Relaxed structures: Ta2NbWC4

Biaxial strain was applied to Ta2NbWC4 in the (0001) plane. Positive strain is tensile. The atoms and the rest of the lattice relaxed, so that the only stress is the imposed one.

Ta2NbWC4 (P-6m2), relaxed in r2SCAN (VASP):
{"group": "P-6m2", "cell": {"a": 3.013, "c": 11.453}, "sites": [["C", "2i", "2/3", "1/3", 0.1272], ["C", "2i", "2/3", "1/3", 0.3811], ["Nb", "1a", 0, 0, 0], ["Ta", "2g", 0, 0, 0.2504], ["W", "1b", 0, 0, 0.5]]}

Ta2NbWC4 (P-6m2), relaxed in PBEsol (VASP):
{"group": "P-6m2", "cell": {"a": 2.99, "c": 11.42}, "sites": [["C", "2i", "2/3", "1/3", 0.1268], ["C", "2i", "2/3", "1/3", 0.3811], ["Nb", "1a", 0, 0, 0], ["Ta", "2g", 0, 0, 0.2504], ["W", "1b", 0, 0, 0.5]]}

Ta2NbWC4 (P-6m2), relaxed in PBE (CP2K):
{"group": "P-6m2", "cell": {"a": 3.012, "c": 11.48}, "sites": [["C", "2i", "2/3", "1/3", 0.1284], ["C", "2i", "2/3", "1/3", 0.3814], ["Nb", "1a", 0, 0, 0], ["Ta", "2g", 0, 0, 0.2508], ["W", "1b", 0, 0, 0.5]]}

Ta2NbWC4 (P-6m2), -1% biaxial strain in the (0001) plane, relaxed in r2SCAN (VASP):
{"group": "P-6m2", "cell": {"a": 2.983, "c": 11.494}, "sites": [["C", "2i", "2/3", "1/3", 0.1271], ["C", "2i", "2/3", "1/3", 0.381], ["Nb", "1a", 0, 0, 0], ["Ta", "2g", 0, 0, 0.2504], ["W", "1b", 0, 0, 0.5]]}

Ta2NbWC4 (P-6m2), -1% biaxial strain in the (0001) plane, relaxed in PBEsol (VASP):
{"group": "P-6m2", "cell": {"a": 2.961, "c": 11.464}, "sites": [["C", "2i", "2/3", "1/3", 0.1267], ["C", "2i", "2/3", "1/3", 0.381], ["Nb", "1a", 0, 0, 0], ["Ta", "2g", 0, 0, 0.2504], ["W", "1b", 0, 0, 0.5]]}

Ta2NbWC4 (P-6m2), -2% biaxial strain in the (0001) plane, relaxed in r2SCAN (VASP):
{"group": "P-6m2", "cell": {"a": 2.953, "c": 11.538}, "sites": [["C", "2i", "2/3", "1/3", 0.1269], ["C", "2i", "2/3", "1/3", 0.3809], ["Nb", "1a", 0, 0, 0], ["Ta", "2g", 0, 0, 0.2504], ["W", "1b", 0, 0, 0.5]]}

Ta2NbWC4 (P-6m2), -2% biaxial strain in the (0001) plane, relaxed in PBEsol (VASP):
{"group": "P-6m2", "cell": {"a": 2.931, "c": 11.513}, "sites": [["C", "2i", "2/3", "1/3", 0.1265], ["C", "2i", "2/3", "1/3", 0.3808], ["Nb", "1a", 0, 0, 0], ["Ta", "2g", 0, 0, 0.2505], ["W", "1b", 0, 0, 0.5]]}

Ta2NbWC4 (P-6m2), -3% biaxial strain in the (0001) plane, relaxed in r2SCAN (VASP):
{"group": "P-6m2", "cell": {"a": 2.923, "c": 11.586}, "sites": [["C", "2i", "2/3", "1/3", 0.1268], ["C", "2i", "2/3", "1/3", 0.3808], ["Nb", "1a", 0, 0, 0], ["Ta", "2g", 0, 0, 0.2504], ["W", "1b", 0, 0, 0.5]]}

Ta2NbWC4 (P-6m2), -3% biaxial strain in the (0001) plane, relaxed in PBEsol (VASP):
{"group": "P-6m2", "cell": {"a": 2.901, "c": 11.566}, "sites": [["C", "2i", "2/3", "1/3", 0.1264], ["C", "2i", "2/3", "1/3", 0.3807], ["Nb", "1a", 0, 0, 0], ["Ta", "2g", 0, 0, 0.2506], ["W", "1b", 0, 0, 0.5]]}

Ta2NbWC4 (P-6m2), -3% biaxial strain in the (0001) plane, relaxed in PBE (CP2K):
{"group": "P-6m2", "cell": {"a": 2.922, "c": 11.609}, "sites": [["C", "2i", "2/3", "1/3", 0.128], ["C", "2i", "2/3", "1/3", 0.381], ["Nb", "1a", 0, 0, 0], ["Ta", "2g", 0, 0, 0.251], ["W", "1b", 0, 0, 0.5]]}

Ta2NbWC4 (P-6m2), -3% biaxial strain in the (0001) plane, other dimensions held, relaxed in r2SCAN (VASP):
{"group": "P-6m2", "cell": {"a": 2.923, "c": 11.453}, "sites": [["C", "2i", "2/3", "1/3", 0.1267], ["C", "2i", "2/3", "1/3", 0.3806], ["Nb", "1a", 0, 0, 0], ["Ta", "2g", 0, 0, 0.2504], ["W", "1b", 0, 0, 0.5]]}

Ta2NbWC4 (P-6m2), -3% biaxial strain in the (0001) plane, other dimensions held, relaxed in PBEsol (VASP):
{"group": "P-6m2", "cell": {"a": 2.901, "c": 11.42}, "sites": [["C", "2i", "2/3", "1/3", 0.1264], ["C", "2i", "2/3", "1/3", 0.3806], ["Nb", "1a", 0, 0, 0], ["Ta", "2g", 0, 0, 0.2505], ["W", "1b", 0, 0, 0.5]]}
